Relaxed structures: Zr6RuIn

One point defect at a time was put into Zr6RuIn: Ru vacancy; In vacancy; In interstitial. The perfect cell has 32 atoms. Its lattice was held, and the atoms relaxed.

A neutral Ru vacancy in Zr6RuIn (R-3), 32-atom cell, relaxed in r2SCAN:
{"group": "R-3", "cell": {"a": 16.424, "c": 8.888}, "sites": [["In", "3b", 0, 0, 0.5], ["In", "9d", 0, 0.5, 0.5], ["Ru", "9e", 0, 0.5, 0], ["Zr", "18f", 0.0105, 0.1173, 0.7968], ["Zr", "18f", 0.0113, 0.6203, 0.7828], ["Zr", "18f", 0.0475, 0.2278, 0.1231], ["Zr", "18f", 0.0562, 0.8453, 0.5486]]}

A neutral Ru vacancy in Zr6RuIn (R-3), 32-atom cell, relaxed in PBEsol:
{"group": "R-3", "cell": {"a": 16.148, "c": 8.81}, "sites": [["In", "3b", 0, 0, 0.5], ["In", "9d", 0, 0.5, 0.5], ["Ru", "9e", 0, 0.5, 0], ["Zr", "18f", 0.0091, 0.89, 0.791], ["Zr", "18f", 0.0091, 0.3881, 0.7782], ["Zr", "18f", 0.0473, 0.8218, 0.1199], ["Zr", "18f", 0.054, 0.2105, 0.5523]]}

A neutral In vacancy in Zr6RuIn (R-3), 32-atom cell, relaxed in r2SCAN:
{"group": "R-3", "cell": {"a": 16.424, "c": 8.888}, "sites": [["In", "9d", 0, 0.5, 0.5], ["Ru", "3a", 0, 0, 0], ["Ru", "9e", 0, 0.5, 0], ["Zr", "18f", 0.0094, 0.6224, 0.7827], ["Zr", "18f", 0.0098, 0.1225, 0.7826], ["Zr", "18f", 0.0459, 0.2196, 0.1173], ["Zr", "18f", 0.0586, 0.8435, 0.5478]]}

A neutral In vacancy in Zr6RuIn (R-3), 32-atom cell, relaxed in PBEsol:
{"group": "R-3", "cell": {"a": 16.148, "c": 8.81}, "sites": [["In", "9d", 0, 0.5, 0.5], ["Ru", "3a", 0, 0, 0], ["Ru", "9e", 0, 0.5, 0], ["Zr", "18f", 0.0076, 0.8861, 0.7759], ["Zr", "18f", 0.0082, 0.3859, 0.7792], ["Zr", "18f", 0.0455, 0.828, 0.1116], ["Zr", "18f", 0.0565, 0.2148, 0.552]]}

A neutral In interstitial in Zr6RuIn (R-3), 32-atom cell, relaxed in r2SCAN:
33
Lattice="0 0 -8.8879 0 9.4824 2.9626 8.212 -4.7412 2.9626" pbc="T T T"
In 0.06 4.656 -7.366
Zr 1.705 -0.39 -7.176
Zr 5.313 -0.86 -4.904
Zr 2.811 0.971 -4.918
Zr 0.812 3.09 -4.874
Zr 1.037 6.199 -4.845
In 4.181 6.946 -4.32
Zr 7.328 -3.125 -3.87
Zr 6.074 2.115 -3.866
Zr 3.225 3.922 -3.731
Ru 3.719 0.03 -2.959
Ru 0.052 4.627 -2.828
Zr 5.211 5.143 -2.17
Zr 1.277 1.448 -2.052
Zr 2.18 7.239 -1.998
Zr 6.295 -0.034 -1.827
In 0.007 9.379 -1.498
In 4.185 2.27 -1.34
Zr 7.162 2.953 -0.925
Zr 1.983 4.574 -0.91
Zr 6.244 -2.529 -0.699
Zr 3.26 -0.833 -0.69
In 4.212 6.762 0.098
Zr 5.251 3.983 0.911
Zr 2.206 2.325 0.995
Zr 1.009 7.628 1.004
Zr 5.001 0.552 1.179
Zr 7.438 1.621 2.017
Zr 7.28 -1.773 2.061
Zr 3.085 5.175 2.283
Ru 4.33 2.655 2.866
Zr 6.385 4.673 3.884
Ru 8.142 4.608 5.829

A neutral In interstitial in Zr6RuIn (R-3), 32-atom cell, relaxed in PBEsol:
33
Lattice="0 0 -8.8103 0 9.3233 2.9368 8.0742 -4.6617 2.9368" pbc="T T T"
In 0.059 4.571 -7.308
Zr 1.651 -0.384 -7.098
Zr 5.209 -0.811 -4.892
Zr 2.778 0.98 -4.926
Zr 1.01 6.129 -4.863
Zr 0.797 3.061 -4.83
In 4.112 6.825 -4.275
Zr 7.177 -3.041 -3.786
Zr 6.01 2.1 -3.788
Zr 3.163 3.872 -3.671
Ru 3.553 0.016 -2.935
Ru 0.055 4.563 -2.786
Zr 5.161 5.046 -2.165
Zr 1.243 1.451 -2.051
Zr 2.125 7.082 -1.998
Zr 6.158 -0.064 -1.88
In 0.019 9.225 -1.481
In 4.114 2.218 -1.33
Zr 7.04 2.844 -0.852
Zr 1.989 4.494 -0.866
Zr 6.158 -2.472 -0.652
Zr 3.185 -0.809 -0.654
In 4.153 6.657 0.098
Zr 5.158 3.939 0.875
Zr 2.157 2.264 0.976
Zr 1.031 7.485 0.951
Zr 4.962 0.523 1.13
Zr 7.305 1.602 2.032
Zr 7.167 -1.773 2.077
Zr 3.033 5.078 2.28
Ru 4.307 2.619 2.835
Zr 6.274 4.584 3.831
Ru 7.991 4.513 5.771
